Computed properties of ScInSb2Te6 (Imm2)

This crystal was derived from BiInSb2Te6 (Imm2; itself made from Sb2Te3 by substitution) by replacing Bi by Sc.

Method
The geometry is from PBEsol (420 eV cutoff) under symmetry constraints. Values from the machine-learned potential SevenNet-l3i5, r2SCAN and the hybrid HSE06 follow a separate relaxation.

Computing times, on virtual CPUs of a shared AMD EPYC server
Method | k-points | One run
PBEsol | 7×7×7 | 2.8 min on 1 CPU
r2SCAN | 7×7×7 | 1.7 min on 2 CPUs
HSE06 | 7×7×7 | 1.7 min on 16 CPUs
HISS | 7×7×7 | 1.9 min on 16 CPUs
SevenNet-l3i5 | n/a | under 1 s on 1 CPU
One run is the wall time to compute the 10-atom cell from scratch, at fixed geometry with those k-points, plus any analysis of its bands, orbitals and charges, which differs between methods.

HSE06 tends to make a metal's bands too wide and its moments too large, so a GGA is often nearer to measurement. The density of states is a broadened average over interpolated bands, and can be 20% or more from the value at the Fermi level itself. A review of the runs doubts the band gap, volume per atom and formation energy from HSE06 and HISS, as this method may have relaxed the cell to another structure than the given one.

Properties
Property | PBEsol | SevenNet-l3i5 | r2SCAN | HSE06
Formation energy (eV/atom) | −0.297 | −0.320 | −0.349 | −0.344
Volume per atom (Å³) | 30.28 | 32.44 | 31.90 | 33.10
Density of states at E_F (states/eV per atom) | 0.39 | n/a | 0.35 | n/a
Highest phonon at Γ (cm⁻¹) | 212 | 195 | 214 | n/a

It has no band gap in PBEsol.

Stability
At 0 K, PBEsol finds almost no stiffness against one strain.

Structure
The crystal is orthorhombic (Imm2). Its primitive cell in extended XYZ format, in Å:
10
Lattice="-4.1649 0 0 0 6.104 0 2.0825 -3.052 -11.9088" pbc="T T T"
In 0 3.052 -2.264
Sb -2.082 0 -9.484
Sb -2.082 0 -4.745
Te -2.082 3.052 -9.102
Te 0 0 -2.68
Te 0 0 -7.245
Te -2.082 3.052 -4.969
Te 0 0 -11.787
Te -2.082 0 -0.201
Sc 0 3.052 -7.067